Relaxed structures: GdCuOSe

In GdCuOSe, every Cu atom was replaced by Ag or Au. Each began in the structure of GdCuOSe, and the atoms and the lattice relaxed within its symmetry.

GdCuOSe (P4/nmm), spin-polarized, relaxed in PBEsol (our DFT code):
{"group": "P4/nmm", "origin": 2, "cell": {"a": 3.876, "c": 8.57}, "sites": [["Cu", "2a", 0.25, 0.75, 0], ["Gd", "2c", 0.25, 0.25, 0.6347], ["O", "2b", 0.25, 0.75, 0.5], ["Se", "2c", 0.25, 0.25, 0.1798]]}

GdCuOSe (P4/nmm), spin-polarized, relaxed in PBEsol+U (VASP):
{"group": "P4/nmm", "origin": 2, "cell": {"a": 3.89, "c": 8.59}, "sites": [["Cu", "2a", 0.25, 0.75, 0], ["Gd", "2c", 0.25, 0.25, 0.6348], ["O", "2b", 0.25, 0.75, 0.5], ["Se", "2c", 0.25, 0.25, 0.1795]]}

GdCuOSe (P4/nmm), spin-polarized, relaxed in r2SCAN (our DFT code):
{"group": "P4/nmm", "origin": 2, "cell": {"a": 3.909, "c": 8.742}, "sites": [["Cu", "2a", 0.25, 0.75, 0], ["Gd", "2c", 0.25, 0.25, 0.6323], ["O", "2b", 0.25, 0.75, 0.5], ["Se", "2c", 0.25, 0.25, 0.1785]]}

GdCuOSe (P4/nmm), spin-polarized, relaxed in HSE06 (VASP):
{"group": "P4/nmm", "origin": 2, "cell": {"a": 3.92, "c": 8.79}, "sites": [["Cu", "2a", 0.25, 0.75, 0], ["Gd", "2c", 0.25, 0.25, 0.6305], ["O", "2b", 0.25, 0.75, 0.5], ["Se", "2c", 0.25, 0.25, 0.1796]]}

GdAgOSe (P4/nmm), spin-polarized, unstable to distortion according to a learned potential, relaxed in PBEsol+U (VASP):
{"group": "P4/nmm", "origin": 2, "cell": {"a": 3.956, "c": 9.203}, "sites": [["Ag", "2a", 0.25, 0.75, 0], ["Gd", "2c", 0.25, 0.25, 0.6229], ["O", "2b", 0.25, 0.75, 0.5], ["Se", "2c", 0.25, 0.25, 0.2063]]}

GdAgOSe (P4/nmm), spin-polarized, unstable to distortion according to a learned potential, relaxed in r2SCAN (our DFT code):
{"group": "P4/nmm", "origin": 2, "cell": {"a": 3.977, "c": 9.421}, "sites": [["Ag", "2a", 0.25, 0.75, 0], ["Gd", "2c", 0.25, 0.25, 0.6199], ["O", "2b", 0.25, 0.75, 0.5], ["Se", "2c", 0.25, 0.25, 0.2067]]}

GdAgOSe (P4/nmm), spin-polarized, unstable to distortion according to a learned potential, relaxed in HSE06 (VASP):
{"group": "P4/nmm", "origin": 2, "cell": {"a": 3.993, "c": 9.381}, "sites": [["Ag", "2a", 0.25, 0.75, 0], ["Gd", "2c", 0.25, 0.25, 0.6192], ["O", "2b", 0.25, 0.75, 0.5], ["Se", "2c", 0.25, 0.25, 0.205]]}

GdAuOSe (P4/nmm), spin-polarized, unstable to distortion according to a learned potential, relaxed in PBEsol+U (VASP):
{"group": "P4/nmm", "origin": 2, "cell": {"a": 3.938, "c": 9.279}, "sites": [["Au", "2a", 0.25, 0.75, 0], ["Gd", "2c", 0.25, 0.25, 0.6236], ["O", "2b", 0.25, 0.75, 0.5], ["Se", "2c", 0.25, 0.25, 0.2136]]}

GdAuOSe (P4/nmm), spin-polarized, unstable to distortion according to a learned potential, relaxed in r2SCAN (our DFT code):
{"group": "P4/nmm", "origin": 2, "cell": {"a": 3.954, "c": 9.52}, "sites": [["Au", "2a", 0.25, 0.75, 0], ["Gd", "2c", 0.25, 0.25, 0.6205], ["O", "2b", 0.25, 0.75, 0.5], ["Se", "2c", 0.25, 0.25, 0.2137]]}

GdAuOSe (P4/nmm), spin-polarized, unstable to distortion according to a learned potential, relaxed in HSE06 (VASP):
{"group": "P4/nmm", "origin": 2, "cell": {"a": 3.972, "c": 9.423}, "sites": [["Au", "2a", 0.25, 0.75, 0], ["Gd", "2c", 0.25, 0.25, 0.6203], ["O", "2b", 0.25, 0.75, 0.5], ["Se", "2c", 0.25, 0.25, 0.2103]]}
